Relaxed structures: W3MoSi8

The amount of Ge in W3MoSi8 was varied, by putting it in place of one Si atom (next to 1 Mo, 5 Si and 4 W) in cells of 24 and 12 atoms. In each cell the atoms and the lattice relaxed.

Ge substituting for Si (next to 1 Mo, 5 Si and 4 W) in W3MoSi8 (Cmmm), 6.25% Ge, relaxed in r2SCAN (VASP):
24
Lattice="0 0 -6.4371 -6.4411 0 0 -3.2205 7.8279 0" pbc="T T T"
Si -4.815 1.278 -4.81
Si -1.626 1.278 -4.81
W -4.821 3.925 -4.817
W -1.62 3.925 -4.817
Si -8.057 6.536 -4.829
Si -4.825 6.536 -4.829
Mo -6.441 0.006 -3.219
Si -6.441 2.629 -3.219
Si -3.221 2.629 -3.219
Si -6.441 5.208 -3.219
Si -3.221 5.216 -3.219
W -6.441 7.822 -3.219
Si -4.815 1.278 -1.627
Si -1.626 1.278 -1.627
W -4.821 3.925 -1.62
W -1.62 3.925 -1.62
Si -8.057 6.536 -1.608
Si -4.825 6.536 -1.608
W -3.221 0.002 0
Ge -6.441 2.605 0
Si -3.221 2.628 0
Si -6.441 5.224 0
Si -3.221 5.206 0
Mo -3.221 7.805 0

Ge substituting for Si (next to 1 Mo, 5 Si and 4 W) in W3MoSi8 (Cmmm), 6.25% Ge, relaxed in PBEsol (VASP):
24
Lattice="0 0 -6.4149 -6.4198 0 0 -3.2099 7.8405 0" pbc="T T T"
Si -4.801 1.282 -4.794
Si -1.618 1.282 -4.794
W -4.805 3.931 -4.8
W -1.615 3.931 -4.8
Si -8.032 6.545 -4.813
Si -4.808 6.545 -4.813
Mo -6.42 0.006 -3.207
Si -6.42 2.628 -3.207
Si -3.21 2.628 -3.207
Si -6.42 5.221 -3.207
Si -3.21 5.229 -3.207
W -6.42 7.835 -3.207
Si -4.801 1.282 -1.621
Si -1.618 1.282 -1.621
W -4.805 3.931 -1.615
W -1.615 3.931 -1.615
Si -8.032 6.545 -1.602
Si -4.808 6.545 -1.602
W -3.21 0.002 0
Ge -6.42 2.606 0
Si -3.21 2.627 0
Si -6.42 5.235 0
Si -3.21 5.22 0
Mo -3.21 7.818 0

Ge substituting for Si (next to 1 Mo, 5 Si and 4 W) in W3MoSi8 (Cmmm), 12.5% Ge, relaxed in r2SCAN (VASP):
12
Lattice="0 0 -3.2249 -6.4574 0 0 -3.2287 7.8508 0" pbc="T T T"
Si -4.81 1.269 -1.612
Si -1.648 1.269 -1.612
W -4.823 3.947 -1.612
W -1.635 3.947 -1.612
Si -8.082 6.553 -1.612
Si -4.833 6.553 -1.612
Ge -6.457 2.62 0
Si -3.229 2.644 0
Si -6.457 5.24 0
Si -3.229 5.231 0
W -6.457 7.847 0
Mo -3.229 7.835 0

Ge substituting for Si (next to 1 Mo, 5 Si and 4 W) in W3MoSi8 (Cmmm), 12.5% Ge, relaxed in PBEsol (VASP):
12
Lattice="0 0 -3.2133 -6.4366 0 0 -3.2183 7.8616 0" pbc="T T T"
Si -4.798 1.274 -1.607
Si -1.639 1.274 -1.607
W -4.807 3.952 -1.607
W -1.63 3.952 -1.607
Si -8.057 6.561 -1.607
Si -4.817 6.561 -1.607
Ge -6.437 2.62 0
Si -3.218 2.643 0
Si -6.437 5.249 0
Si -3.218 5.243 0
Mo -3.218 7.846 0
W -6.437 7.857 0
